Crystal record: BaNi2Si2O8 (P-3m1)

The starting structure is that of BaAl2Si2O8 (P-3m1), with Al replaced by Ni.

VASP relaxed the atoms and the lattice in PBE+U, with PBE PAW potentials (O, Si, Ni_pv, Ba_sv_GW), a 520 eV cutoff, Gaussian smearing of 0.05 eV, U = 6.2 eV on Ni d and 5×5×3 k-points along the computed cell's own vectors. r2SCAN was run once at that geometry, with no U, from the same starting spins. The spins are collinear and spin–orbit coupling is left out, so no moment has an orbital part. An atom's moment is the part within a sphere round it, so the atoms' moments needn't add up to the cell's. In a test, such moments on V to Ni lay typically 0.2 to 0.4 μB from measured ordered moments. In a test, a search of spin orders like the one below ended with antiparallel spins for three in four known antiferromagnets, and with parallel ones for seven in eight ferromagnets.

Computing times, on virtual CPUs of a shared server
Method | k-points | Work | Runs | Total CPU time
PBE+U (VASP) | 5×5×3 | 1 cell of 13 atoms, relaxed | 16 | 3.5 h
r2SCAN (VASP) | 5×5×3 | 1 cell of 13 atoms, fixed geometry | 1 | 12 min
A total includes any relaxation, mostly from another method's geometry, and further runs for band edges, spin states, other properties or references, whose cells and meshes can differ.

A machine-learned potential finds that the relaxed structure, once disturbed, distorts and gains about 38 meV per atom or more. The PBE+U formation energy is against the pure elements, each relaxed by the same method but with no U on Ni. It includes the fitted corrections of Wang et al. (2021) that the Materials Project uses: −0.687 eV for each O and −2.541 eV for each Ni. In a test on known compounds, such values lay typically 0.05 eV per atom from measured enthalpies, and over 0.18 in one case of ten. It doesn't show whether the crystal is stable against other compounds.

The crystal is trigonal (P-3m1). Its 13-atom cell in POSCAR format:
BaNi2Si2O8
1.0
5.4836 0 0
-2.7418 4.7489 0
0 0 7.942
O Si Ni Ba
8 2 2 1
Direct
0.9856 0.4928 0.8059
0.5072 0.4928 0.8059
0.5072 0.0144 0.8059
0.0144 0.5072 0.1941
0.4928 0.5072 0.1941
0.4928 0.9856 0.1941
0.3333 0.6667 0.4775
0.6667 0.3333 0.5225
0.6667 0.3333 0.725
0.3333 0.6667 0.275
0.3333 0.6667 0.7023
0.6667 0.3333 0.2977
0 0 0

Spin moments in μB, in the same order of atoms:
PBE+U: 0.15 0.15 0.15 −0.15 −0.15 −0.15 0.16 −0.16 0.00 0.00 2.17 −2.17 0.00
r2SCAN: 0.18 0.18 0.18 −0.18 −0.18 −0.18 0.19 −0.19 0.00 0.00 2.02 −2.02 0.00

Property | Method and value
Net spin moment of the 13-atom cell | PBE+U gives 0.00 μB, r2SCAN gives 0.00 μB
Formation energy | PBE+U gives −2.318 eV/atom
Volume | PBE+U gives 15.91 Å³ per atom

In PBE+U the state given has antiparallel spins that cancel, and a gap at the computed k-points. Its spins started with sizes of 1 μB on Ni. The crystal was first relaxed from a start with parallel spins, and two other patterns of signs were then tried at that geometry. The lower lay 9 meV per atom of Ni below the first state, so it was relaxed in its turn and is the one given. The first had parallel spins, with a net moment of 6.00 μB for this cell. So small a difference leaves the true order open. The relaxation kept the symmetry of the atoms and their starting spins. Any distortions of under 0.02 Å were then averaged out.